Crystal record: Pb2ZnSn2Te5 (P4mm)

This crystal was built from Pb2CdSn2Te5 (P4mm; itself made from PbTe by substitution) by replacing Cd by Zn.

The geometry is from r2SCAN (VASP, 450 eV cutoff) under symmetry constraints. Values from PBEsol (VASP) and the machine-learned potential PET-MAD-S 1.6 follow a separate relaxation.

Computing times, on virtual CPUs of a shared AMD EPYC server
Method | k-points | One run
r2SCAN (VASP) | 7×7×2 | 3.1 min on 8 CPUs
PBEsol (VASP) | 7×7×2 | 4.7 min on 1 CPU
PET-MAD-S 1.6 | n/a | under 1 s on 1 CPU
One run is the wall time to compute the 10-atom cell from scratch, at fixed geometry with those k-points, plus any analysis of its bands, orbitals and charges, which differs between methods.

A machine-learned potential finds that this structure, once disturbed, distorts and gains at least 22 meV per atom. In a related crystal, the density of states at E_F still moved on a denser k-mesh. The density of states is a broadened average over interpolated bands, and can be 20% or more from the value at the Fermi level itself.

The crystal is tetragonal (P4mm). Its primitive cell in POSCAR format:
Pb2ZnSn2Te5
1.0
4.4013 0 0
0 4.4013 0
0 0 15.9504
Zn Sn Te Pb
1 2 5 2
Direct
0 0 0.3723
0 0 0.5448
0 0 0.7462
0.5 0.5 0.1373
0.5 0.5 0.3452
0.5 0.5 0.5388
0.5 0.5 0.7344
0.5 0.5 0.9309
0 0 0.9628
0 0 0.1874

At 0 K, PET-MAD-S 1.6 finds it unstable, with imaginary vibration at the zone centre (down to 70i cm⁻¹).

Property | Method and value
Formation energy (eV/atom) | r2SCAN gives −0.140, PBEsol gives −0.122, PET-MAD-S 1.6 gives −0.162
Volume per atom (Å³) | r2SCAN gives 30.90, PBEsol gives 29.64, PET-MAD-S 1.6 gives 31.24
Density of states at E_F (states/eV per atom) | r2SCAN gives 0.25, PBEsol gives 0.29

It has no band gap in r2SCAN, and the states at the Fermi level are mainly Sn p, Pb p and Te p.